Crystal record: Sr2PdPtAg2Ge4 (C222)

Sr2PdPtAg2Ge4 was derived from SrPdAgGe2 (I-4m2) by replacing 50% of the Pd by Pt in an ordered pattern.

Method
r2SCAN: meta-GGA DFT (our DFT code), gave the structure
HSE06: hybrid DFT (our DFT code), relaxed for itself
PBEsol: plane-wave DFT (our DFT code), relaxed for itself
MACE-MPA-0: machine-learned potential, relaxed for itself

Computing times, on virtual CPUs of a shared AMD EPYC server
Method | k-points | One run
r2SCAN (our DFT code) | 6×6×5 | 2 min on 1 CPU
PBEsol (our DFT code) | 6×6×5 | 79 s on 1 CPU
r2SCAN+rVV10 (VASP) | 6×6×5 | not given
HSE06 (our DFT code) | 6×6×5 | 2.3 min on 8 CPUs
MACE-MPA-0 | n/a | under 1 s on 1 CPU
PBEsol+DMFT (w2dynamics) | 6×6×6 | not given
One run is the wall time to compute the 10-atom cell from scratch, at fixed geometry with those k-points, plus any analysis of its bands, orbitals and charges, which differs between methods. DMFT's k-points and times are for primitive cells, which can have fewer atoms, and one run covers its bands and all the iterations of its loop.

HSE06 tends to make a metal's bands too wide and its moments too large, so a GGA is often nearer to measurement. The density of states is a broadened average over interpolated bands, and can be 20% or more from the value at the Fermi level itself.

Properties
Formation energy (eV/atom): r2SCAN gives −0.540, HSE06 gives −0.543, PBEsol gives −0.548, MACE-MPA-0 gives −0.517
Volume per atom (Å³): r2SCAN gives 20.58, HSE06 gives 20.67, PBEsol gives 20.09, MACE-MPA-0 gives 21.13
Bulk modulus (GPa): HSE06 gives 79, PBEsol gives 84, MACE-MPA-0 gives 67
Density of states within 0.4 eV of E_F (states/eV per atom): r2SCAN gives 0.43, HSE06 gives 0.36, PBEsol gives 0.46
Shear modulus (GPa): HSE06 gives 34, PBEsol gives 32, MACE-MPA-0 gives 25
Debye temperature from elasticity (K): HSE06 gives 253, PBEsol gives 245, MACE-MPA-0 gives 217

It has no band gap in r2SCAN. It has none in HSE06 either. Dynamical mean-field theory (PBEsol+DMFT in w2dynamics; U = 5.1 eV and J = 0.7 eV on Pd d) describes the paramagnet at 600 K. Such results depend on U and J. The paramagnet is a Fermi liquid. It has a mass enhancement of 1.0 and no large unscreened d moment.

Stability
At 0 K, r2SCAN finds no imaginary vibration at the zone centre.

Structure
{"space_group": "C222 (No. 21)", "abc_angstrom": [6.296, 10.338, 6.324], "angles": [90, 90, 90], "sites": [["Ge", "8l", 0.2533, 0.1271, 0.2536], ["Sr", "4k", 0.25, 0.75, 0.2487], ["Pt", "2c", 0, 0.5, 0.5], ["Pd", "2a", 0, 0, 0], ["Ag", "2d", 0, 0, 0.5], ["Ag", "2b", 0, 0.5, 0]]}